Relaxed structures: Bi3Se3O

Films of Bi3Se3O with (0001) faces were cut to different thicknesses. Each has the bulk's composition, and bare surfaces. Indices refer to the conventional cell of the ordered crystal (P63/m). The in-plane lattice was held at the bulk's, and all atoms relaxed.

Bi3Se3O (P63/m), relaxed in r2SCAN+rVV10:
{"group": "P6_3/m", "cell": {"a": 8.628, "c": 6.078}, "sites": [["Bi", "6h", 0.0951, 0.3961, 0.25], ["O", "2c", "1/3", "2/3", 0.25], ["Se", "6h", 0.0702, 0.3744, 0.75]]}

The (0001) surface of Bi3Se3O (P63/m), 6.0 Å film, relaxed in r2SCAN:
14
Lattice="8.693 0 0 -4.3465 7.5284 0 0 0 16.0143" pbc="T T F"
Bi -0.911 3.016 6.527
Bi 2.19 5.231 6.527
Bi -1.279 6.809 6.527
Se 5.792 0.444 6.696
Se 1.835 2.29 6.696
Se 5.412 4.794 6.696
O 0 5.019 6.776
O 4.347 2.509 9.239
Se -1.066 2.734 9.319
Se 2.512 5.238 9.319
Se -1.446 7.084 9.319
Bi 5.625 0.719 9.488
Bi 2.157 2.297 9.488
Bi 5.257 4.512 9.488

The (0001) surface of Bi3Se3O (P63/m), 6.0 Å film, relaxed in PBEsol:
14
Lattice="8.6189 0 0 -4.3095 7.4642 0 0 0 16.0143" pbc="T T F"
Bi -0.916 2.949 6.543
O 0 4.976 6.505
Bi 2.214 5.196 6.543
Bi -1.298 6.784 6.543
Se 5.741 0.494 6.718
Se 1.867 2.245 6.718
Se 5.32 4.724 6.718
Se -1.011 2.74 9.297
Se 2.442 5.219 9.297
Se -1.431 6.97 9.297
Bi 5.607 0.681 9.471
Bi 2.095 2.268 9.471
O 4.309 2.488 9.509
Bi 5.226 4.516 9.471

The (0001) surface of Bi3Se3O (P63/m), 6.0 Å film, relaxed in r2SCAN+rVV10:
14
Lattice="8.6284 0 0 -4.3142 7.4724 0 0 0 16.0143" pbc="T T F"
Bi -0.914 2.987 6.523
Bi 2.185 5.187 6.523
Bi -1.27 6.771 6.523
Se 5.747 0.46 6.703
Se 1.839 2.265 6.703
Se 5.357 4.747 6.703
O 0 4.982 6.8
O 4.314 2.491 9.215
Se -1.042 2.725 9.311
Se 2.475 5.207 9.311
Se -1.433 7.013 9.311
Bi 5.585 0.702 9.491
Bi 2.13 2.285 9.491
Bi 5.228 4.486 9.491

The (0001) surface of Bi3Se3O (P63/m), 9.0 Å film, relaxed in r2SCAN:
21
Lattice="8.693 0 0 -4.3465 7.5284 0 0 0 19.0286" pbc="T T F"
Bi -0.973 3.026 6.545
O 0 5.019 6.519
Bi 2.213 5.173 6.545
Bi -1.24 6.858 6.545
Se 5.837 0.423 6.608
Se 1.795 2.262 6.608
Se 5.408 4.843 6.608
Bi 5.662 0.719 9.514
Bi 2.138 2.265 9.514
O 4.347 2.509 9.514
Se -1.031 2.88 9.514
Bi 5.239 4.544 9.514
Se 2.368 5.196 9.514
Se -1.337 6.981 9.514
Se 5.837 0.423 12.42
Se 1.795 2.262 12.42
Se 5.408 4.843 12.42
Bi -0.973 3.026 12.484
O 0 5.019 12.51
Bi 2.213 5.173 12.484
Bi -1.24 6.858 12.484

The (0001) surface of Bi3Se3O (P63/m), 9.0 Å film, relaxed in PBEsol:
21
Lattice="8.6189 0 0 -4.3095 7.4642 0 0 0 19.0286" pbc="T T F"
O 0 4.976 6.509
Se 5.809 0.426 6.617
Se 1.774 2.22 6.617
Bi -0.994 2.986 6.572
Se 5.345 4.818 6.617
Bi 2.22 5.11 6.572
Bi -1.226 6.832 6.572
Bi 5.631 0.696 9.514
Bi 2.097 2.24 9.514
O 4.309 2.488 9.514
Se -1.011 2.861 9.514
Bi 5.2 4.528 9.514
Se 2.338 5.158 9.514
Se -1.327 6.91 9.514
Se 5.809 0.426 12.411
Se 1.774 2.22 12.411
Se 5.345 4.818 12.411
Bi -0.994 2.986 12.457
O 0 4.976 12.52
Bi 2.22 5.11 12.457
Bi -1.226 6.832 12.457

The (0001) surface of Bi3Se3O (P63/m), 9.0 Å film, relaxed in r2SCAN+rVV10:
21
Lattice="8.6284 0 0 -4.3142 7.4724 0 0 0 19.0286" pbc="T T F"
O 0 4.982 6.531
Se 5.794 0.441 6.614
Se 1.799 2.234 6.614
Bi -0.968 2.991 6.552
Se 5.349 4.797 6.614
Bi 2.208 5.139 6.552
Bi -1.24 6.816 6.552
Bi 5.638 0.712 9.514
Bi 2.112 2.233 9.514
O 4.314 2.491 9.514
Se -1.01 2.869 9.514
Bi 5.192 4.527 9.514
Se 2.334 5.163 9.514
Se -1.325 6.912 9.514
Se 5.794 0.441 12.414
Se 1.799 2.234 12.414
Se 5.349 4.797 12.414
Bi -0.968 2.991 12.477
O 0 4.982 12.498
Bi 2.208 5.139 12.477
Bi -1.24 6.816 12.477

The (0001) surface of Bi3Se3O (P63/m), 12.1 Å film, relaxed in r2SCAN:
28
Lattice="8.693 0 0 -4.3465 7.5284 0 0 0 22.0429" pbc="T T F"
Bi -0.904 3 6.438
Bi 2.2 5.246 6.438
Bi -1.296 6.811 6.438
O 0 5.019 6.487
Se 5.789 0.448 6.608
Se 1.84 2.291 6.608
Se 5.41 4.789 6.608
Se -1.04 2.807 9.306
Se 2.436 5.224 9.306
Se -1.396 7.026 9.306
Bi 5.63 0.706 9.449
Bi 2.142 2.3 9.449
O 4.347 2.509 9.408
Bi 5.267 4.523 9.449
Bi -0.92 3.005 12.594
O 0 5.019 12.635
Bi 2.204 5.229 12.594
Bi -1.284 6.823 12.594
Se 5.742 0.503 12.737
Se 1.911 2.304 12.737
Se 5.387 4.722 12.737
Se -1.064 2.739 15.435
Se 2.506 5.238 15.435
Se -1.443 7.08 15.435
Bi 5.643 0.717 15.605
Bi 2.146 2.283 15.605
O 4.347 2.509 15.556
Bi 5.25 4.528 15.605

The (0001) surface of Bi3Se3O (P63/m), 12.1 Å film, relaxed in PBEsol:
28
Lattice="8.6189 0 0 -4.3095 7.4642 0 0 0 22.0429" pbc="T T F"
O 0 4.976 6.443
Bi -0.93 2.96 6.5
Bi 2.211 5.179 6.5
Bi -1.281 6.79 6.5
Se 5.759 0.45 6.636
Se 1.82 2.252 6.636
Se 5.35 4.762 6.636
Se -1.017 2.794 9.366
Se 2.398 5.186 9.366
Se -1.381 6.948 9.366
Bi 5.603 0.686 9.487
Bi 2.102 2.269 9.487
O 4.309 2.488 9.482
Bi 5.223 4.509 9.487
Bi -0.914 2.955 12.556
O 0 4.976 12.561
Bi 2.207 5.195 12.556
Bi -1.293 6.778 12.556
Se 5.691 0.517 12.676
Se 1.912 2.278 12.676
Se 5.326 4.67 12.676
Se -1.04 2.702 15.407
Se 2.49 5.212 15.407
Se -1.449 7.014 15.407
Bi 5.591 0.675 15.543
Bi 2.098 2.285 15.543
Bi 5.239 4.504 15.543
O 4.309 2.488 15.6

The (0001) surface of Bi3Se3O (P63/m), 12.1 Å film, relaxed in r2SCAN+rVV10:
28
Lattice="8.6284 0 0 -4.3142 7.4724 0 0 0 22.0429" pbc="T T F"
Bi -0.905 2.967 6.455
O 0 4.982 6.516
Bi 2.198 5.205 6.455
Bi -1.292 6.773 6.455
Se 5.744 0.466 6.635
Se 1.846 2.265 6.635
Se 5.353 4.741 6.635
Se -1.017 2.798 9.321
Se 2.4 5.193 9.321
Se -1.383 6.954 9.321
O 4.314 2.491 9.445
Bi 5.606 0.697 9.475
Bi 2.115 2.269 9.475
Bi 5.222 4.506 9.475
Bi -0.907 2.966 12.568
O 0 4.982 12.598
Bi 2.199 5.204 12.568
Bi -1.292 6.775 12.568
Se 5.697 0.518 12.722
Se 1.915 2.28 12.722
Se 5.331 4.675 12.722
Se -1.039 2.731 15.408
Se 2.469 5.207 15.408
Se -1.429 7.007 15.408
O 4.314 2.491 15.527
Bi 5.607 0.699 15.588
Bi 2.117 2.267 15.588
Bi 5.219 4.506 15.588

The (0001) surface of Bi3Se3O (P63/m), 15.1 Å film, relaxed in r2SCAN:
35
Lattice="8.693 0 0 -4.3465 7.5284 0 0 0 25.0572" pbc="T T F"
Bi -0.94 3.013 6.473
O 0 5.019 6.457
Bi 2.208 5.208 6.473
Bi -1.267 6.836 6.473
Se 5.797 0.468 6.609
Se 1.853 2.275 6.609
Se 5.39 4.786 6.609
Se -1.032 2.847 9.334
Se 2.397 5.211 9.334
Se -1.365 6.999 9.334
Bi 5.65 0.716 9.432
Bi 2.142 2.278 9.432
O 4.347 2.509 9.402
Bi 5.248 4.535 9.432
Se 5.806 0.472 12.529
Se 1.852 2.264 12.529
Bi -0.942 3.017 12.529
Se 5.381 4.793 12.529
O 0 5.019 12.529
Bi 2.205 5.204 12.529
Bi -1.262 6.836 12.529
Bi 5.65 0.716 15.625
Bi 2.142 2.278 15.625
Bi 5.248 4.535 15.625
O 4.347 2.509 15.655
Se -1.032 2.847 15.723
Se 2.397 5.211 15.723
Se -1.365 6.999 15.723
Se 5.797 0.468 18.448
Se 1.853 2.275 18.448
Se 5.39 4.786 18.448
Bi -0.94 3.013 18.585
O 0 5.019 18.6
Bi 2.208 5.208 18.585
Bi -1.267 6.836 18.585

The (0001) surface of Bi3Se3O (P63/m), 15.1 Å film, relaxed in PBEsol:
35
Lattice="8.6189 0 0 -4.3095 7.4642 0 0 0 25.0572" pbc="T T F"
O 0 4.976 6.468
Bi -0.955 2.971 6.561
Bi 2.214 5.152 6.561
Bi -1.259 6.805 6.561
Se 5.768 0.47 6.652
Se 1.833 2.234 6.652
Se 5.328 4.76 6.652
Se -1.004 2.833 9.41
Se 2.358 5.178 9.41
Se -1.354 6.918 9.41
Bi 5.619 0.693 9.474
Bi 2.1 2.252 9.474
O 4.309 2.488 9.456
Bi 5.21 4.52 9.474
Se 5.761 0.474 12.529
Se 1.839 2.238 12.529
Bi -0.95 2.975 12.529
Se 5.328 4.753 12.529
O 0 4.976 12.529
Bi 2.209 5.154 12.529
Bi -1.258 6.8 12.529
Bi 5.619 0.693 15.584
Bi 2.1 2.252 15.584
O 4.309 2.488 15.601
Se -1.004 2.833 15.648
Bi 5.21 4.52 15.584
Se 2.358 5.178 15.648
Se -1.354 6.918 15.648
Se 5.768 0.47 18.406
Se 1.833 2.234 18.406
Se 5.328 4.76 18.406
Bi -0.955 2.971 18.496
Bi 2.214 5.152 18.496
Bi -1.259 6.805 18.496
O 0 4.976 18.59

The (0001) surface of Bi3Se3O (P63/m), 15.1 Å film, relaxed in r2SCAN+rVV10:
35
Lattice="8.6284 0 0 -4.3142 7.4724 0 0 0 25.0572" pbc="T T F"
Bi -0.929 2.975 6.496
O 0 4.982 6.482
Bi 2.202 5.18 6.496
Bi -1.273 6.79 6.496
Se 5.751 0.484 6.63
Se 1.858 2.25 6.63
Se 5.334 4.739 6.63
O 4.314 2.491 9.428
Se -1.007 2.835 9.364
Se 2.363 5.183 9.364
Se -1.355 6.927 9.364
Bi 5.626 0.709 9.452
Bi 2.115 2.246 9.452
Bi 5.202 4.518 9.452
Se 5.744 0.497 12.529
Se 1.873 2.25 12.529
Bi -0.922 2.975 12.529
Se 5.326 4.726 12.529
O 0 4.982 12.529
Bi 2.199 5.186 12.529
Bi -1.277 6.784 12.529
Bi 5.626 0.709 15.605
Bi 2.115 2.246 15.605
O 4.314 2.491 15.629
Bi 5.202 4.518 15.605
Se -1.007 2.835 15.693
Se 2.363 5.183 15.693
Se -1.355 6.927 15.693
Se 5.751 0.484 18.427
Se 1.858 2.25 18.427
Se 5.334 4.739 18.427
Bi -0.929 2.975 18.562
O 0 4.982 18.575
Bi 2.202 5.18 18.562
Bi -1.273 6.79 18.562
